Relaxed structures: RhPt3

Films of RhPt3 with (110) faces were cut to different thicknesses. Each has the bulk's composition, and bare surfaces. Indices refer to the conventional cell of the ordered crystal (P4/mmm). On the cubic axes of the simpler crystal in which Rh and Pt aren't told apart, (110) is of the type {100}. The in-plane lattice was held at the bulk's, and all atoms relaxed.

RhPt3 (P4/mmm), relaxed in r2SCAN (VASP):
{"group": "P4/mmm", "cell": {"a": 2.761, "c": 7.846}, "sites": [["Pt", "1b", 0, 0, 0.5], ["Pt", "2h", 0.5, 0.5, 0.2422], ["Rh", "1a", 0, 0, 0]]}

The (110) surface of RhPt3 (P4/mmm), 3.9 Å film, relaxed in r2SCAN (VASP):
8
Lattice="7.8454 0 0 0 3.9044 0 0 0 14.9434" pbc="T T F"
Pt 3.923 1.952 6.509
Pt 1.953 0 6.553
Pt 5.892 0 6.553
Rh 0 1.952 6.625
Rh 0 0 8.318
Pt 3.923 0 8.435
Pt 1.953 1.952 8.39
Pt 5.892 1.952 8.39

The (110) surface of RhPt3 (P4/mmm), 3.9 Å film, relaxed in PBEsol (GPAW):
8
Lattice="7.8011 0 0 0 3.8815 0 0 0 14.9434" pbc="T T F"
Pt 3.901 1.941 6.52
Pt 1.941 0 6.554
Pt 5.86 0 6.554
Rh 0 1.941 6.622
Rh 0 0 8.322
Pt 3.901 0 8.423
Pt 1.941 1.941 8.39
Pt 5.86 1.941 8.39

The (110) surface of RhPt3 (P4/mmm), 5.8 Å film, relaxed in r2SCAN (VASP):
12
Lattice="7.8454 0 0 0 3.9044 0 0 0 16.8868" pbc="T T F"
Pt 3.923 1.952 6.535
Pt 1.926 0 6.562
Pt 5.919 0 6.562
Rh 0 1.952 6.591
Rh 0 0 8.443
Pt 3.923 0 8.443
Pt 1.92 1.952 8.443
Pt 5.925 1.952 8.443
Pt 1.926 0 10.325
Pt 5.919 0 10.325
Rh 0 1.952 10.296
Pt 3.923 1.952 10.352

The (110) surface of RhPt3 (P4/mmm), 5.8 Å film, relaxed in PBEsol (GPAW):
12
Lattice="7.8011 0 0 0 3.8815 0 0 0 16.8868" pbc="T T F"
Pt 3.901 1.941 6.543
Pt 1.915 0 6.564
Pt 5.886 0 6.564
Rh 0 1.941 6.601
Rh 0 0 8.443
Pt 3.901 0 8.443
Pt 1.918 1.941 8.443
Pt 5.883 1.941 8.443
Pt 1.915 0 10.322
Pt 5.886 0 10.322
Rh 0 1.941 10.286
Pt 3.901 1.941 10.344

The (110) surface of RhPt3 (P4/mmm), 7.8 Å film, relaxed in r2SCAN (VASP):
16
Lattice="7.8454 0 0 0 3.9044 0 0 0 18.8302" pbc="T T F"
Pt 3.923 1.952 6.545
Pt 1.934 0 6.554
Pt 5.911 0 6.554
Rh 0 1.952 6.579
Rh 0 0 8.428
Pt 1.899 1.952 8.45
Pt 5.947 1.952 8.45
Pt 3.923 0 8.46
Pt 1.899 0 10.381
Pt 5.947 0 10.381
Rh 0 1.952 10.402
Pt 3.923 1.952 10.371
Rh 0 0 12.251
Pt 3.923 0 12.286
Pt 1.934 1.952 12.276
Pt 5.911 1.952 12.276

The (110) surface of RhPt3 (P4/mmm), 7.8 Å film, relaxed in PBEsol (GPAW):
16
Lattice="7.8011 0 0 0 3.8815 0 0 0 18.8302" pbc="T T F"
Pt 1.925 0 6.566
Pt 5.877 0 6.566
Rh 0 1.941 6.595
Pt 3.901 1.941 6.558
Rh 0 0 8.435
Pt 3.901 0 8.46
Pt 1.897 1.941 8.453
Pt 5.904 1.941 8.453
Pt 1.897 0 10.377
Pt 5.904 0 10.377
Rh 0 1.941 10.395
Pt 3.901 1.941 10.37
Rh 0 0 12.235
Pt 3.901 0 12.273
Pt 1.925 1.941 12.264
Pt 5.877 1.941 12.264
